Orthorhombic CoPdF4 from first principles

CoPdF4 was modelled from CoNiF4 (P2/m; itself made from NiF2 by substitution) by replacing Ni by Pd.

How was it computed?
Structure relaxed by PBE in the program GPAW. Also run on that structure: PBEsol+U (VASP; U = 4 eV on Fe d, U = 4 eV on Co d, U = 5.3 eV on Ni d) and LAK (VASP). Relaxed separately: the machine-learned potential SevenNet-0.

Computing times, on virtual CPUs of a shared server
Method | k-points | One run
PBE (GPAW) | 7×7×11 | 2.1 min on 8 CPUs
PBEsol+U (VASP) | 7×7×11 | not given
LAK (VASP) | 7×7×11 | not given
SevenNet-0 | n/a | under 1 s on 1 CPU
One run is the wall time to compute the 6-atom cell from scratch, at fixed geometry with those k-points, plus any analysis of its bands, orbitals and charges, which differs between methods.

The density of states is a broadened average over interpolated bands, and can be 20% or more from the value at the Fermi level itself. PBE often misses the gap of magnetic compounds like this one. The spins were started parallel, and another order may lie lower. A review of the runs doubts the spin moment per atom, band gap, density of states and formation energy from PBE (GPAW), PBEsol+U (VASP) and LAK (VASP), as the run may have ended in a false, metastable or unconverged electronic or spin state.

Where are the atoms?
{"space_group": "Cmmm (No. 65)", "abc_angstrom": [6.997, 7.016, 3.251], "angles": [90, 90, 90], "sites": [["F", "4g", 0.2826, 0, 0], ["F", "4j", 0, 0.1828, 0.5], ["Co", "2a", 0, 0, 0], ["Pd", "2c", 0, 0.5, 0.5]]}

What does the calculation predict?
Formation energy (eV/atom): PBE gives −1.394
Spin moment per atom (μB): PBE gives 0.19, PBEsol+U gives 0.53, LAK gives 0.55
Volume per atom (Å³): PBE gives 13.30, SevenNet-0 gives 13.20
Bulk modulus (GPa): SevenNet-0 gives 98
Density of states at E_F (states/eV per atom): PBE gives 0.51, PBEsol+U gives 1.65, LAK gives 1.72

It has no band gap in PBE, and the states at the Fermi level are mainly Co d and Pd d. In VASP, PBE gives a density of states at E_F of 1.17 states/eV per atom. Local-orbital PBE in the program CP2K has no result, as it didn't converge within the allowed steps.

What is known of its stability?
At 0 K, SevenNet-0 finds no imaginary vibration in a supercell of 48 atoms.